Crystal record: AlB2N2Sb (Imm2)

This crystal was built from AlB2N2As (Imm2; itself made from BN by substitution) by replacing As by Sb.

We optimised the atoms and lattice with plane-wave PBEsol in our DFT code, keeping the symmetry. For comparison we relaxed it with the hybrid HSE06 (our DFT code) and r2SCAN (VASP).

Computing times, on virtual CPUs of a shared Intel Xeon server
Method | k-points | One run
PBEsol (our DFT code) | 13×13×13 | 2.5 min on 1 CPU
mTASK (VASP) | 13×13×13 | not given
r2SCAN (VASP) | 13×13×13 | not given
HSE06 (our DFT code) | 12×12×12 | 62 s on 16 CPUs
HSE06 (VASP) | 12×12×12 | not given
RPA@r2SCAN (VASP) | n/a | not given
One run is the wall time to compute the 6-atom cell from scratch, at fixed geometry with those k-points, plus any analysis of its bands, orbitals and charges, which differs between methods. HSE06 (VASP) takes its exact exchange from every second k-point along each axis. The RPA's time for a cell covers about twenty starts of its program, on the primitive cell and several k-meshes, which count as one run.

The cell's proportions changed by 48% as it relaxed. A machine-learned potential finds that this structure, once disturbed, distorts and gains at least 317 meV per atom. HSE06 tends to make a metal's bands too wide and its moments too large, so a GGA is often nearer to measurement. The density of states is a broadened average over interpolated bands, and can be 20% or more from the value at the Fermi level itself.

The crystal is orthorhombic (Imm2). Its primitive cell in extended XYZ format, in Å:
6
Lattice="-2.6303 0 0 0 0 -4.519 1.3152 -7.7602 -2.2595" pbc="T T T"
B 0 -3.878 -4.716
B -1.315 -3.882 -2.456
N -1.315 -3.875 -5.468
N 0 -3.885 -3.208
Al -1.315 0 -1.679
Sb 0 0 -3.939

The RPA's numerical error is about 5 meV per atom in a crystal with a clear gap and 15 in one without, or at times three times that, so it doesn't resolve smaller differences. In RPA@r2SCAN (VASP), at the PBEsol geometry and so with some strain energy, this crystal's formation energy from the elements is −0.357 eV/atom.

Property | Method and value
Formation energy (eV/atom) | PBEsol gives −0.390, HSE06 gives −0.362, r2SCAN gives −0.432
Volume per atom (Å³) | PBEsol gives 15.37, HSE06 gives 17.57, r2SCAN gives 15.83
Density of states at E_F (states/eV per atom) | PBEsol gives 0.18, HSE06 gives 0.17, r2SCAN gives 0.17

It has no band gap in PBEsol. It has none in HSE06 either. The machine-learned potential PET-OMat-S has no result, as it relaxes the parent to another structure.